Crystal record: CsKNO8I (I-4m2)

CsKNO8I was modelled from Cs2NO8I (I-4m2; itself made from CsSeO4 by substitution) by replacing 50% of the Cs by K in an ordered pattern.

PBE: plane-wave DFT (GPAW), gave the structure
MACE-MPA-0: machine-learned potential, relaxed for itself

Computing times, on virtual CPUs of a shared server
Method | k-points | One run
PBE (GPAW) | 6×6×6 | 3.9 min on 8 CPUs
r2SCAN (VASP) | 6×6×6 | not given
MACE-MPA-0 | n/a | under 1 s on 1 CPU
One run is the wall time to compute the 12-atom cell from scratch, at fixed geometry with those k-points, plus any analysis of its bands, orbitals and charges, which differs between methods.

A machine-learned potential finds that this structure, once disturbed, distorts and gains at least 7 meV per atom. The density of states is a broadened average over interpolated bands, and can be 20% or more from the value at the Fermi level itself. The orbitals' densities at the program's own Fermi level add up to more than the PBE density of states. Two such values in three are over 10% too low, and some by half. The formation energy's elemental references include the I2 molecule. The k-mesh alone can make changes of about 3% in the density of states, so its trend here is hardly resolved. A review of the runs doubts the density of states, as the average over energy may be far from the value at the Fermi level itself, and can even change the other way.

Property | Method and value
Formation energy (eV/atom) | PBE gives −0.339, MACE-MPA-0 gives −0.675
Volume per atom (Å³) | PBE gives 19.85, MACE-MPA-0 gives 20.75
Density of states within 0.4 eV of E_F (states/eV per atom) | PBE gives 0.64

It has no band gap in PBE, and the states at the Fermi level are mainly O p. In VASP, PBE gives a formation energy of −0.452 eV/atom. Local-orbital LDA in the program SIESTA disagrees on the volume per atom, giving 16.42 Å³.

At 0 K, MACE-MPA-0 finds a vibration that is very soft or unstable.

data_CsKNO8I
_symmetry_space_group_name_H-M 'I-4m2'
_symmetry_Int_Tables_number 119
_cell_length_a 5.864
_cell_length_b 5.864
_cell_length_c 13.853
_cell_angle_alpha 90
_cell_angle_beta 90
_cell_angle_gamma 90
loop_
_atom_site_label
_atom_site_fract_x
_atom_site_fract_y
_atom_site_fract_z
N1 0 0.5 0.25
O1 0 0.3106 0.1943
O2 0.2597 0 0.427
I1 0 0 0.5
K1 0.5 0 0.25
Cs1 0 0 0